Orthorhombic Ir4Co3Ru2 from first principles

This crystal was derived from Ir4Co5 (I4/mmm) by replacing 40% of the Co by Ru in an ordered pattern.

PBEsol: plane-wave DFT (our DFT code), gave the structure
HSE06: hybrid DFT (our DFT code), at the PBEsol geometry
PET-OMat-S: machine-learned potential, relaxed for itself

Computing times, on virtual CPUs of a shared AMD EPYC server
Method | k-points | One run
PBEsol (our DFT code) | 10×10×10 | 2.4 min on 4 CPUs
r2SCAN (Quantum ESPRESSO) | 10×10×10 | not given
HSE06 (our DFT code) | 10×10×10 | 4.6 min on 16 CPUs
PET-OMat-S | n/a | under 1 s on 1 CPU
PBEsol+DMFT (w2dynamics) | 10×10×10 | not given
One run is the wall time to compute the 9-atom cell from scratch, at fixed geometry with those k-points, plus any analysis of its bands, orbitals and charges, which differs between methods. DMFT's k-points and times are for primitive cells, which can have fewer atoms, and one run covers its bands and all the iterations of its loop.

The properties listed below are for a state with no moment on Co. HSE06 tends to make a metal's bands too wide and its moments too large, so a GGA is often nearer to measurement. The density of states is a broadened average over interpolated bands, and can be 20% or more from the value at the Fermi level itself.

The crystal is orthorhombic (Imm2). Its primitive cell in POSCAR format:
Ir4Co3Ru2
1.0
-3.9346 3.9026 1.8551
3.9346 -3.9026 1.8551
3.9346 3.9026 -1.8551
Ru Co Ir
2 3 4
Direct
0.9995 0 0.9995
0.6602 0 0.6602
0.0021 0.3316 0.3337
0.0021 0.6684 0.6705
0.3326 0 0.3326
0.333 0.3322 0.6652
0.6687 0.6664 0.3351
0.333 0.6678 0.0008
0.6687 0.3336 0.0024

Property | Method and value
Formation energy (eV/atom) | PBEsol gives 0.052, PET-OMat-S gives 0.062
Volume per atom (Å³) | PBEsol gives 12.66, PET-OMat-S gives 13.15
Bulk modulus (GPa) | PET-OMat-S gives 226
Density of states within 0.4 eV of E_F (states/eV per atom) | PBEsol gives 1.19, HSE06 gives 0.70

It has no band gap in PBEsol, and the states at the Fermi level are mainly Co d, Ir d and Ru d. It has none in HSE06 either. Dynamical mean-field theory (PBEsol+DMFT in w2dynamics; U = 7.3 eV and J = 0.88 eV on Co d; U = 4.7 eV and J = 0.62 eV on Ru d) describes the paramagnet at 600 K. Such results depend on U and J. The paramagnet is a Fermi liquid. It has a mass enhancement of 1.3 and no large unscreened d moment.

At 0 K, PET-OMat-S finds no imaginary vibration in a supercell of 72 atoms. In PBEsol it is unstable against its elements.